Relaxed structures from a DFT study of Cd on Al's site in AlN (P63mc)

They can include metastable forms, forms that only their symmetry keeps from distorting, and reference structures, such as a clean host or a free molecule. Many lattices were held, and may come from another functional.

A supercell with the defect (35 Al, 1 Cd and 36 N atoms, charge -1), relaxed in r2SCAN:
72
Lattice="9.3154 0 0 4.6577 8.0673 0 0 0 9.952" pbc="T T T"
Al 3.116 1.782 0.003
Al 6.196 1.782 0.003
Al 4.656 4.484 0.006
Al 7.766 4.5 0.003
Al 10.862 4.5 0.003
Al 6.226 7.168 0.003
Al 12.402 7.168 0.003
Cd 9.314 1.794 0.053
N 3.101 1.792 1.913
N 6.212 1.792 1.913
N 4.656 4.484 1.905
N 7.765 4.482 1.913
N 10.863 4.482 1.913
N 6.21 7.176 1.913
N 9.314 7.173 1.902
N 12.418 7.176 1.913
N 9.314 1.794 2.235
Al 4.656 0.897 2.489
Al 3.1 3.585 2.49
Al 6.212 3.585 2.49
Al 4.656 6.28 2.49
Al 7.763 6.277 2.489
Al 10.865 6.277 2.489
Al 1.565 0.89 2.553
Al 7.748 0.89 2.553
Al 9.314 3.603 2.553
N 1.581 0.881 4.445
N 4.656 0.894 4.386
N 7.731 0.88 4.445
N 3.107 3.589 4.386
N 6.206 3.589 4.386
N 9.314 3.622 4.444
N 4.656 6.273 4.386
N 7.765 6.278 4.386
N 10.863 6.278 4.386
Al 3.118 1.798 4.99
Al 6.195 1.798 4.99
Al 9.314 1.794 4.951
Al 4.656 4.484 4.985
Al 7.751 4.494 4.99
Al 10.877 4.494 4.99
Al 6.213 7.159 4.99
Al 9.314 7.173 4.988
Al 12.415 7.159 4.99
N 3.122 1.808 6.867
N 6.19 1.808 6.867
N 9.314 1.794 6.87
N 4.656 4.484 6.884
N 7.741 4.493 6.867
N 10.887 4.493 6.867
N 6.207 7.15 6.867
N 12.421 7.15 6.867
N 9.314 7.173 6.889
Al 1.569 0.888 7.443
Al 7.743 0.888 7.443
Al 9.314 3.608 7.443
Al 4.656 0.904 7.489
Al 3.103 3.587 7.477
Al 6.209 3.587 7.477
Al 4.656 6.277 7.477
Al 7.757 6.273 7.489
Al 10.871 6.273 7.489
N 1.752 0.782 9.274
N 7.56 0.782 9.274
N 9.314 3.819 9.274
N 4.656 0.903 9.379
N 3.104 3.588 9.377
N 6.208 3.588 9.377
N 4.656 6.276 9.377
N 7.757 6.274 9.379
N 10.87 6.274 9.379
Al 9.314 7.173 9.947

A supercell with the defect (95 Al, 1 Cd and 96 N atoms, charge -1), relaxed in r2SCAN:
192
Lattice="12.4205 0 0 6.2102 10.7565 0 0 0 14.928" pbc="T T T"
Al 3.132 1.78 0.004
Al 6.21 1.796 0.013
Al 9.288 1.78 0.004
Cd 12.422 1.795 0.044
Al 4.656 4.481 0.007
Al 7.765 4.481 0.007
Al 10.864 4.512 0.004
Al 13.976 4.512 0.004
Al 6.21 7.173 0.007
Al 9.312 7.169 0.013
Al 12.42 7.169 0.001
Al 15.529 7.169 0.013
Al 7.787 9.842 0.004
Al 17.054 9.843 0.004
Al 10.866 9.861 0.001
Al 13.975 9.861 0.002
N 3.107 1.79 1.914
N 6.21 1.795 1.914
N 9.313 1.79 1.914
N 4.656 4.481 1.91
N 7.764 4.481 1.91
N 10.868 4.485 1.915
N 13.972 4.485 1.914
N 6.21 7.172 1.91
N 9.312 7.169 1.915
N 12.42 7.17 1.908
N 15.528 7.169 1.914
N 7.765 9.859 1.915
N 10.867 9.86 1.908
N 13.973 9.86 1.908
N 17.075 9.859 1.914
N 12.42 1.792 2.233
Al 1.568 0.888 2.549
Al 4.658 0.897 2.497
Al 7.762 0.897 2.497
Al 10.853 0.888 2.549
Al 3.099 3.582 2.496
Al 6.21 3.586 2.496
Al 9.321 3.582 2.497
Al 12.42 3.603 2.549
Al 4.658 6.274 2.496
Al 7.762 6.274 2.496
Al 10.867 6.275 2.497
Al 13.974 6.275 2.497
Al 6.21 8.971 2.497
Al 9.315 8.963 2.497
Al 12.42 8.964 2.49
Al 15.526 8.963 2.496
N 1.586 0.878 4.446
N 4.663 0.896 4.398
N 7.758 0.896 4.398
N 10.836 0.878 4.446
N 3.105 3.586 4.401
N 6.211 3.587 4.395
N 9.316 3.586 4.401
N 12.421 3.624 4.446
N 4.659 6.275 4.395
N 7.762 6.275 4.395
N 10.866 6.28 4.398
N 13.975 6.28 4.398
N 6.211 8.964 4.401
N 9.319 8.96 4.398
N 12.421 8.964 4.391
N 15.523 8.96 4.397
Al 12.42 1.793 4.936
Al 3.116 1.793 4.999
Al 6.21 1.793 4.983
Al 9.304 1.793 4.999
Al 4.658 4.482 4.982
Al 7.762 4.482 4.982
Al 10.862 4.491 4.999
Al 13.978 4.491 4.999
Al 6.21 7.17 4.982
Al 9.315 7.171 4.983
Al 12.42 7.172 4.982
Al 15.526 7.171 4.983
Al 7.768 9.851 4.999
Al 10.869 9.859 4.982
Al 13.972 9.859 4.982
Al 17.072 9.851 4.999
N 3.113 1.796 6.893
N 6.21 1.794 6.881
N 9.307 1.795 6.893
N 12.42 1.792 6.863
N 4.661 4.483 6.879
N 7.759 4.483 6.879
N 10.86 4.487 6.893
N 13.979 4.487 6.893
N 6.21 7.167 6.879
N 9.314 7.17 6.881
N 12.42 7.172 6.88
N 15.526 7.17 6.881
N 7.764 9.851 6.893
N 10.869 9.859 6.88
N 13.971 9.859 6.88
N 17.076 9.851 6.893
Al 1.548 0.899 7.459
Al 4.661 0.895 7.473
Al 7.759 0.895 7.473
Al 10.872 0.899 7.459
Al 3.11 3.589 7.472
Al 6.21 3.586 7.472
Al 9.31 3.588 7.472
Al 12.42 3.581 7.459
Al 4.658 6.274 7.472
Al 7.762 6.274 7.472
Al 10.868 6.278 7.473
Al 13.973 6.278 7.473
Al 6.21 8.958 7.472
Al 9.319 8.962 7.473
Al 12.42 8.964 7.474
Al 15.522 8.962 7.473
N 1.553 0.897 9.359
N 4.663 0.893 9.365
N 7.758 0.893 9.365
N 10.869 0.897 9.359
N 3.112 3.59 9.36
N 6.211 3.586 9.369
N 9.309 3.59 9.36
N 12.421 3.586 9.359
N 4.658 6.275 9.368
N 7.763 6.275 9.368
N 10.869 6.281 9.365
N 13.973 6.281 9.365
N 6.211 8.957 9.36
N 9.322 8.962 9.365
N 12.421 8.964 9.372
N 15.52 8.962 9.365
Al 3.109 1.795 9.945
Al 9.312 1.795 9.945
Al 10.864 4.484 9.945
Al 13.977 4.484 9.945
Al 7.762 9.856 9.945
Al 17.078 9.856 9.945
Al 6.21 1.792 9.962
Al 12.42 1.793 9.962
Al 4.658 4.482 9.963
Al 7.762 4.482 9.963
Al 6.21 7.171 9.963
Al 9.316 7.171 9.962
Al 12.42 7.171 9.964
Al 15.525 7.171 9.962
Al 10.868 9.86 9.965
Al 13.973 9.86 9.965
N 3.12 1.801 11.828
N 9.3 1.801 11.828
N 10.852 4.49 11.828
N 13.988 4.49 11.828
N 7.762 9.842 11.828
N 17.078 9.842 11.828
N 6.21 1.794 11.854
N 12.42 1.792 11.86
N 4.66 4.483 11.859
N 7.76 4.483 11.859
N 6.21 7.167 11.859
N 9.313 7.169 11.854
N 12.42 7.169 11.861
N 15.527 7.169 11.854
N 10.867 9.86 11.861
N 13.973 9.86 11.861
Al 1.577 0.882 12.429
Al 10.844 0.883 12.429
Al 3.101 3.583 12.442
Al 9.319 3.583 12.442
Al 12.42 3.613 12.429
Al 6.21 8.968 12.442
Al 4.657 0.901 12.452
Al 7.764 0.901 12.452
Al 6.21 3.585 12.45
Al 4.657 6.275 12.45
Al 7.763 6.275 12.45
Al 10.864 6.272 12.452
Al 13.976 6.272 12.452
Al 9.311 8.962 12.452
Al 12.42 8.964 12.455
Al 15.53 8.962 12.452
N 1.77 0.77 14.256
N 10.653 0.772 14.256
N 4.692 0.899 14.348
N 7.73 0.899 14.348
N 3.107 3.587 14.346
N 9.314 3.587 14.346
N 12.42 3.838 14.256
N 10.85 6.304 14.348
N 13.992 6.303 14.348
N 9.331 8.934 14.348
N 15.511 8.934 14.348
N 6.211 8.962 14.346
N 12.421 8.964 14.35
N 6.211 3.59 14.35
N 4.661 6.273 14.35
N 7.76 6.273 14.35

A supercell with the defect (35 Al, 1 Cd and 36 N atoms, charge -1), relaxed in HSE06 with r2SCAN's correction to the forces for the k-mesh:
72
Lattice="9.3133 0 0 4.6567 8.0656 0 0 0 9.9491" pbc="T T T"
Al 3.117 1.779 0
Al 6.196 1.779 0
Cd 9.313 1.792 0.049
Al 4.657 4.481 0.003
Al 7.767 4.498 0
Al 10.86 4.498 0
Al 6.227 7.166 0
Al 12.4 7.165 0
N 3.099 1.788 1.91
N 6.209 1.788 1.911
N 4.654 4.479 1.902
N 7.762 4.477 1.91
N 10.859 4.477 1.91
N 6.207 7.171 1.91
N 9.311 7.167 1.899
N 12.414 7.171 1.91
N 9.311 1.79 2.226
Al 1.565 0.889 2.55
Al 4.656 0.895 2.486
Al 7.748 0.889 2.55
Al 3.101 3.583 2.486
Al 6.212 3.583 2.486
Al 9.313 3.599 2.55
Al 4.656 6.277 2.486
Al 7.762 6.274 2.486
Al 10.864 6.274 2.486
N 1.584 0.881 4.441
N 4.659 0.894 4.383
N 7.734 0.881 4.441
N 3.11 3.589 4.383
N 6.208 3.589 4.383
N 9.316 3.621 4.441
N 4.659 6.272 4.383
N 7.767 6.277 4.383
N 10.865 6.277 4.382
Al 9.313 1.792 4.949
Al 3.118 1.796 4.986
Al 6.195 1.796 4.986
Al 4.657 4.481 4.981
Al 7.751 4.491 4.986
Al 10.876 4.491 4.986
Al 6.213 7.156 4.986
Al 9.313 7.17 4.984
Al 12.414 7.156 4.986
N 3.12 1.804 6.863
N 6.188 1.803 6.863
N 9.311 1.79 6.866
N 4.654 4.479 6.88
N 7.738 4.488 6.863
N 10.884 4.488 6.863
N 6.204 7.145 6.863
N 12.417 7.145 6.863
N 9.311 7.167 6.885
Al 1.57 0.886 7.44
Al 7.742 0.885 7.44
Al 9.313 3.605 7.44
Al 4.656 0.901 7.484
Al 3.104 3.584 7.472
Al 6.209 3.584 7.472
Al 4.656 6.273 7.472
Al 7.756 6.27 7.484
Al 10.87 6.27 7.484
N 1.752 0.784 9.271
N 7.565 0.784 9.271
N 9.316 3.815 9.271
N 4.659 0.903 9.374
N 3.108 3.587 9.372
N 6.211 3.587 9.372
N 4.659 6.275 9.372
N 7.76 6.273 9.374
N 10.872 6.273 9.374
Al 9.313 7.17 9.942

A supercell with the defect (35 Al, 1 Cd and 36 N atoms, charge -1), relaxed in PBEsol with r2SCAN's correction to the forces for the k-mesh:
72
Lattice="9.3391 0 0 4.6695 8.0879 0 0 0 9.9644" pbc="T T T"
Al 3.124 1.787 0.001
Al 6.216 1.787 0.001
Al 4.67 4.494 0.003
Al 7.787 4.508 0.001
Al 10.892 4.508 0.001
Al 6.241 7.186 0.001
Al 12.438 7.186 0.001
Cd 9.34 1.798 0.055
N 3.108 1.792 1.914
N 6.226 1.793 1.914
N 4.667 4.491 1.906
N 7.783 4.49 1.914
N 10.89 4.49 1.914
N 6.224 7.19 1.914
N 9.336 7.187 1.903
N 12.448 7.19 1.914
N 9.336 1.795 2.232
Al 4.669 0.897 2.489
Al 7.767 0.89 2.55
Al 3.109 3.592 2.49
Al 6.229 3.592 2.49
Al 9.339 3.612 2.55
Al 4.669 6.294 2.49
Al 7.783 6.291 2.489
Al 10.894 6.291 2.489
Al 1.571 0.89 2.55
N 1.59 0.883 4.447
N 4.672 0.897 4.39
N 7.754 0.883 4.447
N 3.119 3.599 4.39
N 6.226 3.599 4.391
N 9.342 3.633 4.447
N 4.672 6.289 4.39
N 7.789 6.295 4.39
N 10.895 6.295 4.39
Al 9.339 1.798 4.949
Al 3.127 1.802 4.993
Al 6.212 1.801 4.993
Al 4.67 4.494 4.989
Al 7.772 4.504 4.993
Al 10.906 4.504 4.993
Al 6.23 7.175 4.993
Al 9.339 7.19 4.992
Al 12.449 7.175 4.993
N 3.128 1.808 6.875
N 6.205 1.808 6.875
N 9.336 1.795 6.87
N 4.667 4.491 6.892
N 7.759 4.5 6.875
N 10.913 4.5 6.875
N 6.221 7.165 6.875
N 9.336 7.187 6.897
N 12.452 7.165 6.875
Al 1.571 0.89 7.448
Al 7.767 0.89 7.449
Al 9.339 3.612 7.448
Al 4.669 0.904 7.496
Al 3.112 3.594 7.484
Al 6.226 3.594 7.484
Al 4.669 6.291 7.484
Al 7.777 6.288 7.496
Al 10.9 6.288 7.496
N 1.752 0.789 9.286
N 7.593 0.79 9.287
N 9.341 3.82 9.286
N 4.672 0.906 9.391
N 3.117 3.598 9.388
N 6.227 3.598 9.388
N 4.672 6.292 9.388
N 7.781 6.291 9.39
N 10.903 6.291 9.39
Al 9.339 7.189 9.957
